Tl3B2Ta2NbO12 (Amm2)

Tl3B2Ta2NbO12 was modelled from K3B2Ta3O12 (P-62m) by replacing 33.3% of the Ta by Nb in an ordered pattern, then replacing K by Tl.

We optimised the atoms and lattice with plane-wave r2SCAN in VASP, keeping the symmetry. We then ran the hybrid PBE0 (VASP) on the result. For comparison we relaxed it with PBEsol (VASP).

Computing times, on virtual CPUs of a shared server
Method | k-points | One run
r2SCAN (VASP) | 5×3×3 | not given
r2SCAN (GPAW) | 5×3×3 | 26 min on 8 CPUs
PBEsol (VASP) | 5×3×3 | not given
PBE0 (VASP) | 3×2×2 | not given
One run is the wall time to compute the 20-atom cell from scratch, at fixed geometry with those k-points, plus any analysis of its bands, orbitals and charges, which differs between methods.

The PBE0 k-mesh misses a band edge, which was reached by a step of 0.32 eV along the r2SCAN bands. Spin-orbit coupling is left out of the properties listed below, though the crystal holds Tl.

The crystal is orthorhombic (Amm2). Its primitive cell in extended XYZ format, in Å:
20
Lattice="0 0 -3.9379 4.441 7.6941 0 4.441 -7.6941 0" pbc="T T T"
B 4.439 -2.572 0
B 4.439 2.572 0
O 4.951 3.85 0
O 5.281 -1.489 0
O 3.073 -2.384 0
O 4.951 -3.85 0
O 3.073 2.384 0
O 5.281 1.489 0
O 6.552 0 -1.969
O 5.593 -5.689 -1.969
O 5.593 5.689 -1.969
O 1.557 0 0
O 8.104 -1.34 0
O 8.104 1.34 0
Tl 3.61 0 -1.969
Tl 7.088 -3.072 -1.969
Tl 7.088 3.072 -1.969
Nb 6.713 0 0
Ta 1.107 1.896 0
Ta 1.107 -1.896 0

At 0 K, the machine-learned potential SevenNet-l3i5 finds it unstable, with imaginary vibration at the zone centre (down to 134i cm⁻¹).

Property | Method and value
Band gap (eV) | r2SCAN gives 2.37, PBE0 gives 3.75, PBEsol gives 1.99
Formation energy (eV/atom) | r2SCAN gives −2.507, PBEsol gives −2.344
Volume per atom (Å³) | r2SCAN gives 13.46, PBEsol gives 13.37
Harmonic-mean electron mass (m_e) | r2SCAN gives 0.733, PBEsol gives 0.666

In r2SCAN the gap is indirect; the valence edge is mainly O p and Tl s; the conduction edge is mainly Nb d and Ta d.